Relaxed structures: CaFCl

In CaFCl, a fraction x of the Ca atoms was replaced by Ba. Every composition used one cell of 12 atoms with 4 of these sites, and the atoms and the lattice relaxed.

CaFCl (P4/nmm), relaxed in r2SCAN (our DFT code):
{"group": "P4/nmm", "origin": 2, "cell": {"a": 3.867, "c": 6.872}, "sites": [["Ca", "2c", 0.25, 0.25, 0.8067], ["Cl", "2c", 0.25, 0.25, 0.3535], ["F", "2a", 0.25, 0.75, 0]]}

CaFCl (P4/nmm), relaxed in WC (SIESTA):
{"group": "P4/nmm", "origin": 2, "cell": {"a": 3.866, "c": 6.744}, "sites": [["Ca", "2c", 0.25, 0.25, 0.8046], ["Cl", "2c", 0.25, 0.25, 0.3567], ["F", "2a", 0.25, 0.75, 0]]}

BaCa3F4Cl4 (I4mm), relaxed in r2SCAN (our DFT code):
{"group": "I4mm", "cell": {"a": 5.705, "c": 13.975}, "sites": [["Ba", "2a", 0, 0, 0.6434], ["Ca", "2a", 0, 0, 0.1645], ["Ca", "4b", 0, 0.5, 0.347], ["Cl", "2a", 0, 0, 0.4215], ["Cl", "2a", 0, 0, 0.9215], ["Cl", "4b", 0, 0.5, 0.0672], ["F", "8c", 0.2385, 0.2385, 0.2551]]}

BaCa3F4Cl4 (I4mm), relaxed in WC (SIESTA):
{"group": "I4mm", "cell": {"a": 5.692, "c": 13.736}, "sites": [["Ba", "2a", 0, 0, 0.643], ["Ca", "2a", 0, 0, 0.1624], ["Ca", "4b", 0, 0.5, 0.3479], ["Cl", "2a", 0, 0, 0.4215], ["Cl", "2a", 0, 0, 0.9247], ["Cl", "4b", 0, 0.5, 0.0662], ["F", "8c", 0.239, 0.239, 0.2551]]}

BaCaF2Cl2 (Imma), unstable to distortion according to a learned potential, relaxed in WC (SIESTA):
{"group": "Imma", "cell": {"a": 5.834, "b": 5.978, "c": 13.918}, "sites": [["Ba", "4e", 0, 0.25, 0.3578], ["Ca", "4e", 0, 0.25, 0.8361], ["Cl", "4e", 0, 0.25, 0.069], ["Cl", "4e", 0, 0.25, 0.5776], ["F", "8g", 0.25, 0.0236, 0.75]]}

Ba3CaF4Cl4 (I4mm), relaxed in WC (SIESTA):
{"group": "I4mm", "cell": {"a": 6.043, "c": 14.171}, "sites": [["Ba", "2a", 0, 0, 0.8567], ["Ba", "4b", 0, 0.5, 0.1466], ["Ca", "2a", 0, 0, 0.3343], ["Cl", "2a", 0, 0, 0.0749], ["Cl", "2a", 0, 0, 0.5706], ["Cl", "4b", 0, 0.5, 0.425], ["F", "8c", 0.2362, 0.2362, 0.255]]}

BaFCl (P4/nmm), relaxed in WC (SIESTA):
{"group": "P4/nmm", "origin": 2, "cell": {"a": 4.367, "c": 7.171}, "sites": [["Ba", "2c", 0.25, 0.25, 0.7948], ["Cl", "2c", 0.25, 0.25, 0.352], ["F", "2a", 0.25, 0.75, 0]]}
